Relaxed structures: MgTb

The amount of Mn in MgTb was varied, by putting it in place of one Mg atom in cells of 32, 16 and 8 atoms. In each cell the atoms and the lattice relaxed.

MgTb (Pm-3m), spin-polarized, relaxed in PBEsol (our DFT code):
{"group": "Pm-3m", "cell": {"a": 3.764}, "sites": [["Mg", "1b", 0.5, 0.5, 0.5], ["Tb", "1a", 0, 0, 0]]}

MgTb (Pm-3m), spin-polarized, relaxed in PBEsol+U (VASP):
{"group": "Pm-3m", "cell": {"a": 3.73}, "sites": [["Mg", "1b", 0.5, 0.5, 0.5], ["Tb", "1a", 0, 0, 0]]}

MgTb (Pm-3m), spin-polarized, relaxed in SCAN+rVV10 (VASP):
{"group": "Pm-3m", "cell": {"a": 3.748}, "sites": [["Mg", "1b", 0.5, 0.5, 0.5], ["Tb", "1a", 0, 0, 0]]}

MgTb (Pm-3m), spin-polarized, relaxed in HSE06 (our DFT code) (doubtful: the cells may be in different spin or electronic states, so their differences needn't come from the stated change):
{"group": "Pm-3m", "cell": {"a": 3.731}, "sites": [["Mg", "1b", 0.5, 0.5, 0.5], ["Tb", "1a", 0, 0, 0]]}

MgTb (Pm-3m), spin-polarized, relaxed in HSEsol (our DFT code) (doubtful: the cells may be in different spin or electronic states, so their differences needn't come from the stated change):
{"group": "Pm-3m", "cell": {"a": 3.686}, "sites": [["Mg", "1b", 0.5, 0.5, 0.5], ["Tb", "1a", 0, 0, 0]]}

Mn substituting for Mg in MgTb (Pm-3m), 6.25% Mn, spin-polarized, relaxed in PBEsol (our DFT code):
{"group": "Fm-3m", "cell": {"a": 14.956}, "sites": [["Mg", "4a", 0, 0, 0], ["Mg", "8c", 0.25, 0.25, 0.25], ["Mg", "24d", 0, 0.25, 0.25], ["Mg", "24e", 0, 0, 0.2459], ["Mn", "4b", 0, 0, 0.5], ["Tb", "32f", 0.1191, 0.1191, 0.3809], ["Tb", "32f", 0.1262, 0.1262, 0.1262]]}

Mn substituting for Mg in MgTb (Pm-3m), 6.25% Mn, spin-polarized, relaxed in r2SCAN (our DFT code) (doubtful: the cells may be in different spin or electronic states, so their differences needn't come from the stated change):
{"group": "Fm-3m", "cell": {"a": 15.179}, "sites": [["Mg", "4a", 0, 0, 0], ["Mg", "8c", 0.25, 0.25, 0.25], ["Mg", "24d", 0, 0.25, 0.25], ["Mg", "24e", 0, 0, 0.2487], ["Mn", "4b", 0, 0, 0.5], ["Tb", "32f", 0.1229, 0.1229, 0.3771], ["Tb", "32f", 0.1251, 0.1251, 0.1251]]}

Mn substituting for Mg in MgTb (Pm-3m), 12.5% Mn, spin-polarized, relaxed in PBEsol (our DFT code):
{"group": "Pm-3m", "cell": {"a": 7.427}, "sites": [["Mg", "1b", 0.5, 0.5, 0.5], ["Mg", "3c", 0, 0.5, 0.5], ["Mg", "3d", 0, 0, 0.5], ["Mn", "1a", 0, 0, 0], ["Tb", "8g", 0.2414, 0.2414, 0.2414]]}

Mn substituting for Mg in MgTb (Pm-3m), 12.5% Mn, spin-polarized, relaxed in r2SCAN (our DFT code) (doubtful: the cells may be in different spin or electronic states, so their differences needn't come from the stated change):
{"group": "Pm-3m", "cell": {"a": 7.586}, "sites": [["Mg", "1b", 0.5, 0.5, 0.5], ["Mg", "3c", 0, 0.5, 0.5], ["Mg", "3d", 0, 0, 0.5], ["Mn", "1a", 0, 0, 0], ["Tb", "8g", 0.2471, 0.2471, 0.2471]]}

Mn substituting for Mg in MgTb (Pm-3m), 25% Mn, spin-polarized, relaxed in PBEsol (our DFT code):
{"group": "Im-3m", "cell": {"a": 7.349}, "sites": [["Mg", "6b", 0, 0, 0.5], ["Mn", "2a", 0, 0, 0], ["Tb", "8c", 0.25, 0.25, 0.25]]}

Mn substituting for Mg in MgTb (Pm-3m), 25% Mn, spin-polarized, relaxed in r2SCAN (our DFT code) (doubtful: the cells may be in different spin or electronic states, so their differences needn't come from the stated change):
{"group": "Im-3m", "cell": {"a": 7.533}, "sites": [["Mg", "6b", 0, 0, 0.5], ["Mn", "2a", 0, 0, 0], ["Tb", "8c", 0.25, 0.25, 0.25]]}

Mn substituting for Mg in MgTb (Pm-3m), 25% Mn, spin-polarized, relaxed in HSE06 (our DFT code) (doubtful: the cells may be in different spin or electronic states, so their differences needn't come from the stated change):
{"group": "Im-3m", "cell": {"a": 7.604}, "sites": [["Mg", "6b", 0, 0, 0.5], ["Mn", "2a", 0, 0, 0], ["Tb", "8c", 0.25, 0.25, 0.25]]}

Mn substituting for Mg in MgTb (Pm-3m), 25% Mn, spin-polarized, relaxed in HSEsol (our DFT code) (doubtful: the cells may be in different spin or electronic states, so their differences needn't come from the stated change):
{"group": "Im-3m", "cell": {"a": 7.519}, "sites": [["Mg", "6b", 0, 0, 0.5], ["Mn", "2a", 0, 0, 0], ["Tb", "8c", 0.25, 0.25, 0.25]]}
